Computed properties of Y2Sc6AlGaN10 (C2)

Y2Sc6AlGaN10 was built from YSc3GaN5 (Imm2; itself made from ScN by substitution) by replacing 50% of the Ga by Al in an ordered pattern.

Method
HSE06: hybrid DFT (VASP), gave the structure
G0W0@r2SCAN: many-body GW (VASP), at the HSE06 geometry

Computing times, on virtual CPUs of a shared Intel Xeon server
Method | k-points | One run
HSE06 (VASP) | 2×2×2 | 10 min on 16 CPUs
r2SCAN (VASP) | 4×4×4 | 3.5 min on 6 CPUs
mBJ (VASP) | 4×4×4 | 25 min on 4 CPUs
HLE17 (VASP) | 4×4×4 | 9.5 min on 4 CPUs
G0W0@r2SCAN (VASP) | 3×3×3 | 81 min on 16 CPUs
evGW0@PBEsol (VASP) | 2×2×2 | 25 min on 16 CPUs
One run is the wall time to compute the 20-atom cell from scratch, at fixed geometry with those k-points, plus any analysis of its bands, orbitals and charges, which differs between methods. Semilocal runs correct the energies, forces and stresses of HSE06 (VASP) for a coarse k-mesh, and a single run's time leaves them out.

A machine-learned potential finds that this structure, once disturbed, distorts and gains at least 7 meV per atom. The G0W0@r2SCAN k-mesh misses a band edge, which was reached by a step of 0.26 eV along the r2SCAN bands. The HSE06 k-mesh is coarse, which can put its gap about 0.1 eV off.

Structure
The crystal is monoclinic, C2 (No. 5), with a = 5.572 Å, b = 15.919 Å, c = 5.572 Å, β = 110.4°. Its sites are N 4c (0.235, 0.6925, 0.265), 4c (0.250, 0.2960, 0.250), 4c (0.250, 0.4073, 0.750), 4c (0.251, 0.4993, 0.250), 4c (0.250, 0.1067, 0.250); Sc 2a (0, 0.0038, 0), 2b (0, 0.5030, 1/2), 2a (0, 0.6001, 0), 2b (0, 0.1000, 1/2), 2b (0, 0.9020, 1/2), 2a (0, 0.4018, 0); Al 2b (0, 0.6955, 1/2); Ga 2a (0, 0.1970, 0); Y 2a (0, 0.7967, 0), 2b (0, 0.2965, 1/2).

Properties
Property | Method and value
Band gap (eV) | HSE06 gives 1.42, G0W0@r2SCAN gives 1.30
Formation energy (eV/atom) | HSE06 gives −1.687
Volume per atom (Å³) | HSE06 gives 11.58

In HSE06 the gap is indirect; the valence edge is mainly N p; the conduction edge is mainly Sc d and Y d. The self-consistent evGW0@PBEsol in the program VASP gives a band gap of 1.27 eV. Local-orbital PBEsol in the program SIESTA disagrees on the band gap, giving 0.26 eV. PBEsol in the program VASP disagrees on the band gap, giving 0.28 eV.

Stability
At 0 K, the machine-learned potential SevenNet-l3i5 finds it unstable, with imaginary vibration at the zone centre (down to 57i cm⁻¹).